Relaxed structures: Cr2As

Films of Cr2As with (100) faces were cut to different thicknesses. Each has the bulk's composition, and bare surfaces. The in-plane lattice was held at the bulk's, and all atoms relaxed.

Cr2As (P4/nmm), spin-polarized, relaxed in PBEsol (doubtful):
{"group": "P4/nmm", "origin": 2, "cell": {"a": 3.499, "c": 6.222}, "sites": [["As", "2c", 0.25, 0.25, 0.2825], ["Cr", "2a", 0.25, 0.75, 0], ["Cr", "2c", 0.25, 0.25, 0.6686]]}

Cr2As (P4/nmm), spin-polarized, relaxed in r2SCAN (doubtful):
{"group": "P4/nmm", "origin": 2, "cell": {"a": 3.725, "c": 6.481}, "sites": [["As", "2c", 0.25, 0.25, 0.2571], ["Cr", "2a", 0.25, 0.75, 0], ["Cr", "2c", 0.25, 0.25, 0.6499]]}

The (100) surface of Cr2As (P4/nmm), 5.2 Å film, spin-polarized, relaxed in PBEsol (doubtful):
9
Lattice="3.4989 0 0 0 6.2217 0 0 0 16.4989" pbc="T T F"
As 1.749 4.482 6.366
Cr 0 6.181 6.524
Cr 1.749 2.132 6.661
As 0 1.75 8.249
Cr 0 4.142 8.249
Cr 1.749 6.153 8.249
Cr 1.749 2.132 9.838
Cr 0 6.181 9.975
As 1.749 4.482 10.133

The (100) surface of Cr2As (P4/nmm), 5.2 Å film, spin-polarized, relaxed in r2SCAN (doubtful):
9
Lattice="3.8221 0 0 0 6.3564 0 0 0 16.4989" pbc="T T F"
Cr 0 6.294 6.133
As 1.911 4.722 6.285
Cr 1.911 2.268 6.534
As 0 1.53 8.249
Cr 0 4.099 8.249
Cr 1.911 6.253 8.249
Cr 1.911 2.268 9.965
As 1.911 4.722 10.213
Cr 0 6.294 10.366

The (100) surface of Cr2As (P4/nmm), 7.0 Å film, spin-polarized, relaxed in PBEsol:
12
Lattice="3.4989 0 0 0 6.2217 0 0 0 18.2483" pbc="T T F"
As 1.749 4.517 6.232
Cr 1.749 2.14 6.659
Cr 0 6.183 6.738
Cr 0 4.217 8.166
Cr 1.749 6.204 8.151
As 0 1.804 8.341
As 1.749 4.417 9.907
Cr 0 0.018 10.098
Cr 1.749 2.005 10.082
Cr 1.749 0.038 11.511
Cr 0 4.081 11.589
As 0 1.704 12.017

The (100) surface of Cr2As (P4/nmm), 7.0 Å film, spin-polarized, relaxed in r2SCAN (doubtful):
12
Lattice="3.8221 0 0 0 6.3564 0 0 0 18.2483" pbc="T T F"
As 1.911 4.672 6.144
Cr 0 0.012 6.23
Cr 1.911 2.243 6.638
Cr 1.911 0.007 8.05
Cr 0 4.274 8.12
As 0 1.76 8.273
As 1.911 4.597 9.975
Cr 1.911 2.083 10.128
Cr 0 6.349 10.198
Cr 0 4.114 11.611
Cr 1.911 6.345 12.019
As 0 1.684 12.104

The (100) surface of Cr2As (P4/nmm), 8.7 Å film, spin-polarized, relaxed in PBEsol (doubtful):
15
Lattice="3.4989 0 0 0 6.2217 0 0 0 19.9978" pbc="T T F"
As 1.749 4.493 6.31
Cr 0 6.199 6.515
Cr 1.749 2.148 6.689
Cr 0 4.146 8.193
Cr 1.749 6.171 8.161
As 0 1.735 8.292
Cr 1.749 2.072 9.999
As 1.749 4.468 9.999
Cr 0 6.195 9.999
As 0 1.735 11.706
Cr 0 4.146 11.804
Cr 1.749 6.171 11.837
Cr 1.749 2.148 13.309
Cr 0 6.199 13.483
As 1.749 4.493 13.688

The (100) surface of Cr2As (P4/nmm), 10.5 Å film, spin-polarized, relaxed in PBEsol (doubtful):
18
Lattice="3.4989 0 0 0 6.2217 0 0 0 21.7472" pbc="T T F"
As 1.749 4.495 6.267
Cr 1.749 2.113 6.641
Cr 0 6.17 6.737
Cr 0 4.234 8.15
Cr 1.749 6.211 8.183
As 0 1.813 8.324
Cr 1.749 2.078 10.011
As 1.749 4.472 9.967
Cr 0 6.219 10.024
Cr 1.749 0.002 11.723
Cr 0 4.143 11.736
As 0 1.75 11.78
As 1.749 4.409 13.423
Cr 0 0.011 13.565
Cr 1.749 1.987 13.597
Cr 1.749 0.052 15.01
Cr 0 4.108 15.106
As 0 1.727 15.48

The (100) surface of Cr2As (P4/nmm), 10.5 Å film, spin-polarized, relaxed in r2SCAN (doubtful):
18
Lattice="3.8221 0 0 0 6.3564 0 0 0 21.7472" pbc="T T F"
As 1.911 4.765 5.977
Cr 0 0.087 6.059
Cr 1.911 2.318 6.48
Cr 0 4.296 7.895
Cr 1.911 0.023 8.016
As 0 1.806 8.088
Cr 0 0.007 9.835
Cr 1.911 2.205 9.932
As 1.911 4.689 9.985
As 0 1.667 11.762
Cr 0 4.152 11.815
Cr 1.911 6.35 11.912
As 1.911 4.551 13.66
Cr 0 6.334 13.732
Cr 1.911 2.06 13.852
Cr 0 4.038 15.267
Cr 1.911 6.27 15.688
As 0 1.592 15.77
